PdCu2Si (I-4m2)

This crystal was derived from NiCu2Si (I4/mmm) by replacing Ni by Pd, then relaxing it anew from a structure of space group I-4m2.

How was it computed?
VASP relaxed the cell in r2SCAN, with PBE PAW potentials (Si, Cu, Pd), a 500 eV cutoff, Gaussian smearing of 0.1 eV. That geometry also served for RPA@r2SCAN (VASP). A copy was also relaxed with PBEsol (VASP) and the machine-learned potential PET-OMat-S.

Computing times, on virtual CPUs of a shared Intel Xeon server
Method | k-points | One run
r2SCAN (VASP) | 14×14×14 | not given
r2SCAN (GPAW) | 14×14×14 | 3 min on 8 CPUs
PBEsol (VASP) | 14×14×14 | not given
RPA@r2SCAN (VASP) | n/a | not given
PET-OMat-S | n/a | under 1 s on 1 CPU
One run is the wall time to compute the 4-atom cell from scratch, at fixed geometry with those k-points, plus any analysis of its bands, orbitals and charges, which differs between methods. The RPA's time for a cell covers about twenty starts of its program, on the primitive cell and several k-meshes, which count as one run.

The RPA's numerical error is about 5 meV per atom in a crystal with a clear gap and 15 in one without, or at times three times that, so it doesn't resolve smaller differences. The Fermi velocity is from interpolated bands, which at times puts it 10 to 20% too low. The density of states is a broadened average over interpolated bands, and can be 20% or more from the value at the Fermi level itself.

What does the calculation predict?
Method | Formation energy (eV/atom) | Volume per atom (Å³) | Density of states at E_F (states/eV per atom) | Mean Fermi velocity (10⁵ m/s)
r2SCAN | −0.208 | 12.53 | 0.37 | 7.8
PBEsol | −0.274 | 12.36 | 0.40 | 6.9
RPA@r2SCAN | −0.217 | n/a | n/a | n/a
PET-OMat-S | −0.224 | 12.81 | n/a | n/a

It has no band gap in r2SCAN, and the states at the Fermi level are mainly Cu d and Pd d.

What is known of its stability?
At 0 K, PET-OMat-S finds it unstable against strain. In RPA@r2SCAN (VASP), at the r2SCAN geometry, another structure, of space group I4/mmm, lies 7 meV/atom higher.

Where are the atoms?
data_PdCu2Si
_symmetry_space_group_name_H-M 'I-4m2'
_symmetry_Int_Tables_number 119
_cell_length_a 3.708
_cell_length_b 3.708
_cell_length_c 7.29
_cell_angle_alpha 90
_cell_angle_beta 90
_cell_angle_gamma 90
loop_
_atom_site_label
_atom_site_fract_x
_atom_site_fract_y
_atom_site_fract_z
Si1 0 0.5 0.25
Pd1 0 0 0.5
Cu1 0 0 0
Cu2 0.5 0 0.25